Crystal record: PtPdLiGa (P4mm)

PtPdLiGa was derived from PtPdAgGa (P4mm) by replacing Ag by Li.

Method
We optimised the atoms and lattice with plane-wave r2SCAN in our DFT code, keeping the symmetry. We then ran RPA@r2SCAN (VASP) on the result. For comparison we relaxed it with the hybrid HSEsol (our DFT code) and PBEsol (our DFT code).

Computing times, on virtual CPUs of a shared AMD EPYC server
Method | k-points | One run
r2SCAN (our DFT code) | 13×13×6 | 40 s on 1 CPU
PBEsol (our DFT code) | 13×13×6 | 28 s on 1 CPU
r2SCAN+SOC (our DFT code) | 13×13×6 | 66 s on 1 CPU
HSEsol (our DFT code) | 11×11×5 | 33 s on 4 CPUs
RPA@r2SCAN (VASP) | n/a | not given
PBEsol+DMFT (w2dynamics) | 20×20×10 | not given
One run is the wall time to compute the 4-atom cell from scratch, at fixed geometry with those k-points, plus any analysis of its bands, orbitals and charges, which differs between methods. The RPA's time for a cell covers about twenty starts of its program, on the primitive cell and several k-meshes, which count as one run. DMFT's k-points and times are for primitive cells, which can have fewer atoms, and one run covers its bands and all the iterations of its loop.

The cell's proportions changed by 31% as it relaxed. A machine-learned potential finds that this structure, once disturbed, distorts and gains at least 17 meV per atom. The RPA's numerical error is about 5 meV per atom in a crystal with a clear gap and 15 in one without, or at times three times that, so it doesn't resolve smaller differences. The Fermi velocity is from interpolated bands, which at times puts it 10 to 20% too low. HSEsol tends to make a metal's bands too wide and its moments too large, so a GGA is often nearer to measurement. HSEsol is HSE06's screened hybrid on PBEsol in place of PBE. The density of states is a broadened average over interpolated bands, and can be 20% or more from the value at the Fermi level itself.

Structure
The crystal is tetragonal (P4mm). Its primitive cell in POSCAR format:
PtPdLiGa
1.0
3.0712 0 0
0 3.0712 0
0 0 5.7834
Ga Pd Li Pt
1 1 1 1
Direct
0.5 0.5 0.22
0 0 0.9694
0.5 0.5 0.7177
0 0 0.4688

Properties
Property | r2SCAN | HSEsol | PBEsol | RPA@r2SCAN
Formation energy (eV/atom) | −0.646 | n/a | −0.627 | −0.627
Volume per atom (Å³) | 13.64 | 13.28 | 13.43 | n/a
Density of states at E_F (states/eV per atom) | 0.26 | 0.22 | 0.28 | n/a
Highest phonon at Γ (cm⁻¹) | n/a | n/a | 442 | n/a
Mean Fermi velocity (10⁵ m/s) | 7.3 | 8.3 | 6.8 | n/a

It has no band gap in r2SCAN. It has none in HSEsol either. VdW-DF2 in the program VASP disagrees on the volume per atom, giving 15.55 Å³. Dynamical mean-field theory (PBEsol+DMFT in w2dynamics; U = 5.1 eV and J = 0.7 eV on Pd d) describes the paramagnet at 600 K. Such results depend on U and J. The paramagnet is a Fermi liquid. It has a mass enhancement of 1.0 and no large unscreened d moment.

Stability
At 0 K, r2SCAN finds it unstable against strain.